Relaxed structures: GaAl3As4

In GaAl3As4, one Ga atom in 8 was replaced by Si or Sn. All runs used one cell of 64 atoms, in which the atoms and the lattice relaxed.

Si substituting for Ga in GaAl3As4 (Amm2), 1 in 8, relaxed in r2SCAN:
{"group": "Fmm2", "cell": {"a": 16.043, "b": 16.043, "c": 22.701}, "sites": [["Al", "4a", 0, 0, 0.3754], ["Al", "4a", 0, 0, 0.8747], ["Al", "8b", 0.25, 0.25, 0.125], ["Al", "8c", 0, 0.2492, 0.8752], ["Al", "8d", 0.2499, 0, 0.624], ["Al", "16e", 0.1236, 0.1261, 0.25], ["Al", "16e", 0.1248, 0.1252, 0.4999], ["Al", "16e", 0.1252, 0.1247, 0.7501], ["Al", "16e", 0.1262, 0.1236, 0.9999], ["As", "8c", 0, 0.122, 0.0637], ["As", "8c", 0, 0.1248, 0.8123], ["As", "8c", 0, 0.1252, 0.3131], ["As", "8c", 0, 0.1257, 0.5622], ["As", "8d", 0.122, 0, 0.186], ["As", "8d", 0.1246, 0, 0.4379], ["As", "8d", 0.125, 0, 0.937], ["As", "8d", 0.1262, 0, 0.6876], ["As", "16e", 0.1244, 0.2492, 0.9381], ["As", "16e", 0.1256, 0.2497, 0.6878], ["As", "16e", 0.2492, 0.1246, 0.3118], ["As", "16e", 0.2497, 0.1252, 0.5625], ["Ga", "4a", 0, 0, 0.625], ["Ga", "8b", 0.25, 0.25, 0.375], ["Ga", "8c", 0, 0.2497, 0.6261], ["Ga", "8d", 0.2492, 0, 0.3748], ["Si", "4a", 0, 0, 0.1246]]}

Si substituting for Ga in GaAl3As4 (Amm2), 1 in 8, relaxed in PBEsol:
{"group": "Fmm2", "cell": {"a": 16.029, "b": 16.033, "c": 22.683}, "sites": [["Al", "4a", 0, 0, 0.3745], ["Al", "4a", 0, 0, 0.8753], ["Al", "8b", 0.25, 0.25, 0.125], ["Al", "8c", 0, 0.25, 0.126], ["Al", "8d", 0.2492, 0, 0.8748], ["Al", "16e", 0.1235, 0.1261, 0.75], ["Al", "16e", 0.1247, 0.1252, 0.9998], ["Al", "16e", 0.1252, 0.1248, 0.2502], ["Al", "16e", 0.1261, 0.1236, 0.5], ["As", "8c", 0, 0.122, 0.564], ["As", "8c", 0, 0.1247, 0.3122], ["As", "8c", 0, 0.1251, 0.8131], ["As", "8c", 0, 0.1261, 0.0624], ["As", "8d", 0.1222, 0, 0.6863], ["As", "8d", 0.1249, 0, 0.9377], ["As", "8d", 0.1252, 0, 0.4368], ["As", "8d", 0.1258, 0, 0.1877], ["As", "16e", 0.1246, 0.2491, 0.4381], ["As", "16e", 0.1253, 0.2496, 0.1875], ["As", "16e", 0.2491, 0.1245, 0.812], ["As", "16e", 0.2496, 0.1255, 0.0623], ["Ga", "4a", 0, 0, 0.125], ["Ga", "8b", 0.25, 0.25, 0.3751], ["Ga", "8c", 0, 0.2491, 0.3752], ["Ga", "8d", 0.2498, 0, 0.1239], ["Si", "4a", 0, 0, 0.6254]]}

Sn substituting for Ga in GaAl3As4 (Amm2), 1 in 8, relaxed in r2SCAN:
{"group": "Fmm2", "cell": {"a": 16.087, "b": 16.091, "c": 22.786}, "sites": [["Al", "4a", 0, 0, 0.3746], ["Al", "4a", 0, 0, 0.8753], ["Al", "8b", 0.25, 0.25, 0.125], ["Al", "8c", 0, 0.247, 0.1259], ["Al", "8d", 0.2497, 0, 0.875], ["Al", "16e", 0.1248, 0.125, 0.2501], ["Al", "16e", 0.1248, 0.1247, 0.9999], ["Al", "16e", 0.1255, 0.1274, 0.7516], ["Al", "16e", 0.1275, 0.1255, 0.4984], ["As", "8c", 0, 0.1245, 0.0622], ["As", "8c", 0, 0.1246, 0.8127], ["As", "8c", 0, 0.1247, 0.3123], ["As", "8c", 0, 0.1327, 0.5586], ["As", "8d", 0.1241, 0, 0.1881], ["As", "8d", 0.1249, 0, 0.4372], ["As", "8d", 0.125, 0, 0.9375], ["As", "8d", 0.1328, 0, 0.6915], ["As", "16e", 0.1252, 0.2493, 0.9375], ["As", "16e", 0.1252, 0.2498, 0.1875], ["As", "16e", 0.2493, 0.1249, 0.3127], ["As", "16e", 0.2497, 0.1256, 0.0623], ["Ga", "4a", 0, 0, 0.125], ["Ga", "8b", 0.25, 0.25, 0.3751], ["Ga", "8c", 0, 0.2496, 0.3749], ["Ga", "8d", 0.2466, 0, 0.1239], ["Sn", "4a", 0, 0, 0.6253]]}

Sn substituting for Ga in GaAl3As4 (Amm2), 1 in 8, relaxed in PBEsol:
{"group": "Fmm2", "cell": {"a": 16.074, "b": 16.08, "c": 22.763}, "sites": [["Al", "4a", 0, 0, 0.3744], ["Al", "4a", 0, 0, 0.8753], ["Al", "8b", 0.25, 0.25, 0.1249], ["Al", "8c", 0, 0.247, 0.1259], ["Al", "8d", 0.2497, 0, 0.875], ["Al", "16e", 0.1248, 0.1249, 0.2501], ["Al", "16e", 0.1248, 0.1248, 0.9999], ["Al", "16e", 0.1254, 0.1275, 0.7516], ["Al", "16e", 0.1276, 0.1254, 0.4984], ["As", "8c", 0, 0.1243, 0.0622], ["As", "8c", 0, 0.1248, 0.8128], ["As", "8c", 0, 0.1249, 0.3123], ["As", "8c", 0, 0.1328, 0.5586], ["As", "8d", 0.1241, 0, 0.188], ["As", "8d", 0.1249, 0, 0.437], ["As", "8d", 0.125, 0, 0.9375], ["As", "8d", 0.1331, 0, 0.6916], ["As", "16e", 0.1251, 0.2493, 0.9374], ["As", "16e", 0.1253, 0.2498, 0.1875], ["As", "16e", 0.2493, 0.125, 0.3128], ["As", "16e", 0.2496, 0.1255, 0.0624], ["Ga", "4a", 0, 0, 0.125], ["Ga", "8b", 0.25, 0.25, 0.3751], ["Ga", "8c", 0, 0.2496, 0.375], ["Ga", "8d", 0.2466, 0, 0.1239], ["Sn", "4a", 0, 0, 0.6253]]}
